Crystal record: Mg2HgSeTe2 (Cm)

Mg2HgSeTe2 was built from Cd2HgSeTe2 (Cm; itself made from CdTe by substitution) by replacing Cd by Mg.

Method
We optimised the atoms and lattice with plane-wave HSE06 in our DFT code, keeping the symmetry. We then ran r2SCAN+rVV10 (our DFT code) on the result. For comparison we relaxed it with r2SCAN (our DFT code) and the machine-learned potential MACE-MPA-0.

Computing times, on virtual CPUs of a shared AMD EPYC server
Method | k-points | One run
HSE06 (our DFT code) | 4×4×3 | 60 s on 2 CPUs
r2SCAN (our DFT code) | 10×10×7 | 4.9 min on 2 CPUs
r2SCAN+rVV10 (our DFT code) | 10×10×7 | 1.7 min on 2 CPUs
HSE12s (our DFT code) | 4×4×3 | 62 s on 2 CPUs
MACE-MPA-0 | n/a | under 1 s on 1 CPU
One run is the wall time to compute the 6-atom cell from scratch, at fixed geometry with those k-points, plus any analysis of its bands, orbitals and charges, which differs between methods. Semilocal runs correct the energies, forces and stresses of HSE06 (our DFT code) and HSE12s (our DFT code) for a coarse k-mesh, and a single run's time leaves them out.

Spin-orbit coupling is left out of the properties listed below, though the crystal holds Hg and Te. The HSE06 k-mesh is coarse, which can put its gap about 0.05 eV off.

Structure
The crystal is monoclinic (Cm). Its primitive cell in fractional coordinates:
a, b, c = 7.751, 7.751, 6.305 Å; α, β, γ = 113.97°, 113.97°, 33.73°
Se 0.8298 0.8298 0.09
Mg 0.3313 0.3313 0.3033
Mg 0.6768 0.6768 0.6906
Te 0.4972 0.4972 0.7376
Te 0.1707 0.1707 0.4254
Hg 0.9941 0.9941 0.0031

Hg has 1 Se at 2.72 and 3 Te at 2.82 to 2.83 Å.

Properties
Property | Method and value
Band gap (eV) | HSE06 gives 1.85, r2SCAN gives 1.52, r2SCAN+rVV10 gives 1.49
Formation energy (eV/atom) | HSE06 gives −0.866, r2SCAN gives −0.859, MACE-MPA-0 gives −0.741
Volume per atom (Å³) | HSE06 gives 31.75, r2SCAN gives 31.77, MACE-MPA-0 gives 32.88
Bulk modulus (GPa) | MACE-MPA-0 gives 36
Harmonic-mean electron mass (m_e) | r2SCAN gives 0.162, r2SCAN+rVV10 gives 0.156
Highest TO phonon at Γ (cm⁻¹) | HSE06 gives 276, r2SCAN gives 277, MACE-MPA-0 gives 255

In HSE06 the gap is nearly direct. Local-orbital LDA in the program GPAW disagrees on the band gap, giving 0.83 eV.

Stability
At 0 K, HSE06 finds no imaginary vibration at the zone centre.